Relaxed structures: Li2TiO3

Biaxial strain was applied to Li2TiO3 in the (001) plane. Positive strain is tensile. The atoms and the rest of the lattice relaxed, so that the only stress is the imposed one.

Li2TiO3 (C2/c), -0.8% biaxial strain in the (001) plane, relaxed in PBE (VASP):
{"group": "C2/c", "cell": {"a": 5.182, "b": 8.565, "c": 5.091, "beta": 112.04}, "sites": [["Li", "4e", 0, 0.2562, 0.25], ["Li", "4e", 0, 0.4192, 0.75], ["O", "4c", 0.25, 0.25, 0], ["O", "8f", 0.2231, 0.0746, 0.5122], ["Ti", "4e", 0, 0.0889, 0.75]]}

Li2TiO3 (C2/c), -1.6% biaxial strain in the (001) plane, relaxed in PBE (VASP):
{"group": "C2/c", "cell": {"a": 5.141, "b": 8.496, "c": 5.092, "beta": 111.64}, "sites": [["Li", "4e", 0, 0.256, 0.75], ["Li", "4e", 0, 0.4195, 0.25], ["O", "4d", 0.25, 0.25, 0.5], ["O", "8f", 0.2244, 0.0752, 0.0109], ["Ti", "4e", 0, 0.0889, 0.25]]}

Li2TiO3 (C2/c), -2.4% biaxial strain in the (001) plane, relaxed in PBE (VASP):
{"group": "C2/c", "cell": {"a": 5.099, "b": 8.427, "c": 5.094, "beta": 111.23}, "sites": [["Li", "4e", 0, 0.2558, 0.75], ["Li", "4e", 0, 0.4198, 0.25], ["O", "4d", 0.25, 0.25, 0.5], ["O", "8f", 0.2256, 0.0758, 0.0096], ["Ti", "4e", 0, 0.0889, 0.25]]}

Li2TiO3 (C2/c), -2.4% biaxial strain in the (001) plane, other dimensions held, relaxed in PBE (VASP):
{"group": "C2/c", "cell": {"a": 5.099, "b": 8.427, "c": 5.072, "beta": 111.96}, "sites": [["Li", "4e", 0, 0.2561, 0.25], ["Li", "4e", 0, 0.4194, 0.75], ["O", "4c", 0.25, 0.25, 0], ["O", "8f", 0.2262, 0.0761, 0.511], ["Ti", "4e", 0, 0.0886, 0.75]]}
